Orthorhombic GaScAl2O6 from first principles

This crystal was built from LaScAl2O6 (Imm2; itself made from LaAlO3 by substitution) by replacing La by Ga.

PBEsol: plane-wave DFT (VASP), gave the structure
HSE06: hybrid DFT (VASP), at the PBEsol geometry
SevenNet-l3i5: machine-learned potential, relaxed for itself
mBJ: DFT with a model potential (VASP), at the PBEsol geometry

Computing times, on virtual CPUs of a shared Intel Xeon server
Method | k-points | One run
PBEsol (VASP) | 6×6×6 | 86 s on 1 CPU
mBJ (VASP) | 6×6×6 | 3.1 min on 1 CPU
HSE06 (VASP) | 4×4×4 | 6.7 min on 16 CPUs
SevenNet-l3i5 | n/a | 1.2 s on 1 CPU
One run is the wall time to compute the 10-atom cell from scratch, at fixed geometry with those k-points, plus any analysis of its bands, orbitals and charges, which differs between methods.

data_GaScAl2O6
_symmetry_space_group_name_H-M 'Imm2'
_symmetry_Int_Tables_number 44
_cell_length_a 5.174
_cell_length_b 7.429
_cell_length_c 4.862
_cell_angle_alpha 90
_cell_angle_beta 90
_cell_angle_gamma 90
loop_
_atom_site_label
_atom_site_fract_x
_atom_site_fract_y
_atom_site_fract_z
O1 0.2585 0.1738 0.2593
O2 0 0.5 0.3369
O3 0 0 0.635
Al1 0 0.2456 0.5021
Sc1 0 0 0.0349
Ga1 0.5 0 0.4517

Sc has 5 O at 1.94 to 2.16 Å; Al has 6 O at 1.86 to 2.05 Å; Ga has 5 O at 1.87 to 2.03 Å.

Property | Method and value
Band gap (eV) | PBEsol gives 2.65, HSE06 gives 4.47, mBJ gives 4.59
Formation energy (eV/atom) | PBEsol gives −2.865, SevenNet-l3i5 gives −2.733
Volume per atom (Å³) | PBEsol gives 9.34, SevenNet-l3i5 gives 9.61
Mean static permittivity | PBEsol gives 57.7
Harmonic-mean electron mass (m_e) | PBEsol gives 0.505, mBJ gives 0.887
Mean electronic permittivity | PBEsol gives 4.28
Highest TO phonon at Γ (cm⁻¹) | PBEsol gives 766, SevenNet-l3i5 gives 735

In PBEsol the gap is direct; the valence edge is mainly O p; the conduction edge is mainly Ga s, Sc d and O s.

At 0 K, PBEsol finds it unstable against strain.